Relaxed structures: CdZnO2

In CdZnO2, every Zn atom was replaced by Mn or Cu. Each began in the structure of CdZnO2, and the atoms and the lattice relaxed within its symmetry.

CdCuO2 (P3m1), spin-polarized, unstable to distortion according to a learned potential, relaxed in PBEsol (VASP):
{"group": "P3m1", "cell": {"a": 3.544, "c": 14.826}, "sites": [["Cd", "1a", 0, 0, 0.1697], ["Cd", "1b", "1/3", "2/3", 0.3686], ["Cd", "1b", "1/3", "2/3", 0.9708], ["Cu", "1a", 0, 0, 0.542], ["Cu", "1a", 0, 0, 0.8137], ["Cu", "1b", "1/3", "2/3", 0.6815], ["O", "1a", 0, 0, 0.0202], ["O", "1a", 0, 0, 0.4161], ["O", "1a", 0, 0, 0.6705], ["O", "1b", "1/3", "2/3", 0.2204], ["O", "1b", "1/3", "2/3", 0.5512], ["O", "1b", "1/3", "2/3", 0.8148]]}

CdMnO2 (P3m1), held on the lattice of CdZnO2, spin-polarized, relaxed in PBEsol (VASP):
{"group": "P3m1", "cell": {"a": 3.385, "c": 16.87}, "sites": [["Cd", "1a", 0, 0, 0.1612], ["Cd", "1b", "1/3", "2/3", 0.3422], ["Cd", "1b", "1/3", "2/3", 0.9805], ["Mn", "1a", 0, 0, 0.5147], ["Mn", "1a", 0, 0, 0.8236], ["Mn", "1b", "1/3", "2/3", 0.6706], ["O", "1a", 0, 0, 0.033], ["O", "1a", 0, 0, 0.4007], ["O", "1a", 0, 0, 0.7017], ["O", "1b", "1/3", "2/3", 0.2163], ["O", "1b", "1/3", "2/3", 0.5511], ["O", "1b", "1/3", "2/3", 0.8437]]}
